Relaxed structures: CrPtTe2

Films of CrPtTe2 with (11-20) faces were cut to different thicknesses. Each has the bulk's composition, and bare surfaces. The in-plane lattice was held at the bulk's, and all atoms relaxed.

The (11-20) surface of CrPtTe2 (P-3m1), 4.2 Å film, spin-polarized, relaxed in PBEsol (Quantum ESPRESSO):
8
Lattice="5.571 0 0 0 7.245 0 0 0 15.0763" pbc="T T F"
Te 1.415 1.811 6.185
Te 4.156 5.434 6.185
Pt 0 0 7.538
Cr 2.785 0 7.538
Pt 0 3.623 7.538
Cr 2.785 3.623 7.538
Te 4.156 1.811 8.891
Te 1.415 5.434 8.891

The (11-20) surface of CrPtTe2 (P-3m1), 6.2 Å film, spin-polarized, relaxed in PBEsol (Quantum ESPRESSO):
12
Lattice="5.571 0 0 0 7.245 0 0 0 17.1525" pbc="T T F"
Te 1.31 1.321 6.449
Te 4.261 5.924 6.449
Cr 2.785 3.623 6.642
Pt 0 3.623 6.778
Pt 0 0 8.576
Cr 2.785 0 8.576
Te 4.059 2.324 8.576
Te 1.512 4.921 8.576
Pt 0 3.623 10.374
Cr 2.785 3.623 10.51
Te 1.31 1.321 10.703
Te 4.261 5.924 10.703

The (11-20) surface of CrPtTe2 (P-3m1), 8.3 Å film, spin-polarized, relaxed in PBEsol (Quantum ESPRESSO) (doubtful):
16
Lattice="5.571 0 0 0 7.245 0 0 0 19.2288" pbc="T T F"
Te 1.334 1.396 6.355
Te 4.237 5.849 6.355
Pt 0 3.623 6.911
Cr 2.785 3.623 6.86
Cr 2.785 0 8.271
Pt 0 0 8.403
Te 4.09 2.356 8.767
Te 1.481 4.889 8.767
Te 1.481 1.267 10.462
Te 4.09 5.978 10.462
Pt 0 3.623 10.826
Cr 2.785 3.623 10.958
Pt 0 0 12.318
Cr 2.785 0 12.369
Te 4.237 2.227 12.873
Te 1.334 5.018 12.873
